Computed properties of PdPt3Se3Te (Pm)

PdPt3Se3Te was built from PdPt3S3Te (Pm; itself made from PtS by substitution) by replacing S by Se.

Structure relaxed by PBEsol in our DFT code. Also run on that structure: the hybrid HSE06 (our DFT code). Relaxed separately: the machine-learned potential MACE-MPA-0 and r2SCAN (our DFT code).

Computing times, on virtual CPUs of a shared Intel Xeon (Granite Rapids) server
Method | k-points | One run
PBEsol (our DFT code) | 4×7×4 | 2.6 min on 1 CPU
r2SCAN (our DFT code) | 4×7×4 | 3.3 min on 1 CPU
HSE06 (our DFT code) | 2×4×2 | 3.3 min on 2 CPUs
MACE-MPA-0 | n/a | under 1 s on 1 CPU
One run is the wall time to compute the 8-atom cell from scratch, at fixed geometry with those k-points, plus any analysis of its bands, orbitals and charges, which differs between methods.

Spin-orbit coupling is left out of the properties listed below, though the crystal holds Pt and Te.

The crystal is monoclinic (Pm). Its primitive cell in fractional coordinates:
a, b, c = 6.523, 3.724, 7.401 Å; α, β, γ = 90°, 90.19°, 90°
Se 0.2654 0 0.9996
Se 0.7534 0 0.9993
Se 0.2382 0 0.5023
Pd 0.0052 0 0.2438
Te 0.7437 0 0.4996
Pt 0.5095 0.5 0.9956
Pt 0.0049 0 0.7576
Pt 0.4797 0.5 0.5022

At 0 K, PBEsol finds no imaginary vibration at the zone centre, though MACE-MPA-0 finds a vibration that is very soft or unstable.

Property | Method and value
Band gap (eV) | PBEsol gives 0.00, HSE06 gives 0.34
Formation energy (eV/atom) | PBEsol gives −0.227, MACE-MPA-0 gives −0.308, r2SCAN gives −0.338
Volume per atom (Å³) | PBEsol gives 22.47, MACE-MPA-0 gives 23.42, r2SCAN gives 22.91
Bulk modulus (GPa) | PBEsol gives 104, MACE-MPA-0 gives 86
Shear modulus (GPa) | PBEsol gives 18, MACE-MPA-0 gives 19
Highest TO phonon at Γ (cm⁻¹) | PBEsol gives 267, MACE-MPA-0 gives 232

It has no band gap in PBEsol. Local-orbital PBEsol in the program SIESTA disagrees on the formation energy, giving −0.069 eV/atom.